Relaxed structures: Ga5Al3Sb8

In Ga5Al3Sb8, every Sb atom was replaced by N, P or As. Each began in the structure of Ga5Al3Sb8, and the atoms and the lattice relaxed within its symmetry.

Ga5Al3Sb8 (R3m), relaxed in HSE06:
{"group": "R3m", "cell": {"a": 4.349, "c": 85.231}, "sites": [["Al", "3a", 0, 0, 0.1248], ["Al", "3a", 0, 0, 0.5], ["Al", "3a", 0, 0, 0.8752], ["Ga", "3a", 0, 0, 0], ["Ga", "3a", 0, 0, 0.2502], ["Ga", "3a", 0, 0, 0.3749], ["Ga", "3a", 0, 0, 0.6251], ["Ga", "3a", 0, 0, 0.7497], ["Sb", "3a", 0, 0, 0.0935], ["Sb", "3a", 0, 0, 0.219], ["Sb", "3a", 0, 0, 0.3437], ["Sb", "3a", 0, 0, 0.4687], ["Sb", "3a", 0, 0, 0.5939], ["Sb", "3a", 0, 0, 0.7186], ["Sb", "3a", 0, 0, 0.8439], ["Sb", "3a", 0, 0, 0.9688]]}

Ga5Al3P8 (R3m), relaxed in HSE06:
{"group": "R3m", "cell": {"a": 3.867, "c": 75.786}, "sites": [["Al", "3a", 0, 0, 0.1249], ["Al", "3a", 0, 0, 0.5], ["Al", "3a", 0, 0, 0.8751], ["Ga", "3a", 0, 0, 0.2501], ["Ga", "3a", 0, 0, 0.3749], ["Ga", "3a", 0, 0, 0.625], ["Ga", "3a", 0, 0, 0.7499], ["Ga", "3a", 0, 0, 0], ["P", "3a", 0, 0, 0.0312], ["P", "3a", 0, 0, 0.1562], ["P", "3a", 0, 0, 0.2813], ["P", "3a", 0, 0, 0.4062], ["P", "3a", 0, 0, 0.5313], ["P", "3a", 0, 0, 0.6563], ["P", "3a", 0, 0, 0.7812], ["P", "3a", 0, 0, 0.9063]]}

Ga5Al3As8 (R3m), relaxed in HSE06:
{"group": "R3m", "cell": {"a": 4.019, "c": 78.734}, "sites": [["Al", "3a", 0, 0, 0.125], ["Al", "3a", 0, 0, 0.5], ["Al", "3a", 0, 0, 0.875], ["As", "3a", 0, 0, 0.0313], ["As", "3a", 0, 0, 0.1562], ["As", "3a", 0, 0, 0.2813], ["As", "3a", 0, 0, 0.4062], ["As", "3a", 0, 0, 0.5313], ["As", "3a", 0, 0, 0.6563], ["As", "3a", 0, 0, 0.7813], ["As", "3a", 0, 0, 0.9062], ["Ga", "3a", 0, 0, 0.25], ["Ga", "3a", 0, 0, 0.375], ["Ga", "3a", 0, 0, 0.625], ["Ga", "3a", 0, 0, 0.75], ["Ga", "3a", 0, 0, 0]]}
